Relaxed structures: GaAs

In GaAs, one Ga atom in 16 was replaced by Fe, Zn or Sn. All runs used one cell of 32 atoms, in which the atoms and the lattice relaxed.

Fe substituting for Ga in GaAs (F-43m), 1 in 16, spin-polarized, relaxed in PBE:
{"group": "I-43m", "cell": {"a": 11.467}, "sites": [["As", "8c", 0.121, 0.121, 0.121], ["As", "24g", 0.125, 0.125, 0.6256], ["Fe", "2a", 0, 0, 0], ["Ga", "6b", 0, 0, 0.5], ["Ga", "24g", 0.0013, 0.2491, 0.2491]]}

Zn substituting for Ga in GaAs (F-43m), 1 in 16, relaxed in PBE:
{"group": "I-43m", "cell": {"a": 11.477}, "sites": [["As", "8c", 0.1239, 0.1239, 0.1239], ["As", "24g", 0.1246, 0.1246, 0.6258], ["Ga", "6b", 0, 0, 0.5], ["Ga", "24g", 0.0022, 0.2494, 0.2494], ["Zn", "2a", 0, 0, 0]]}

Sn substituting for Ga in GaAs (F-43m), 1 in 16, relaxed in PBE:
{"group": "I-43m", "cell": {"a": 11.591}, "sites": [["As", "8c", 0.133, 0.133, 0.133], ["As", "24g", 0.1242, 0.1242, 0.6249], ["Ga", "6b", 0, 0, 0.5], ["Ga", "24g", 0.0015, 0.2527, 0.7473], ["Sn", "2a", 0, 0, 0]]}
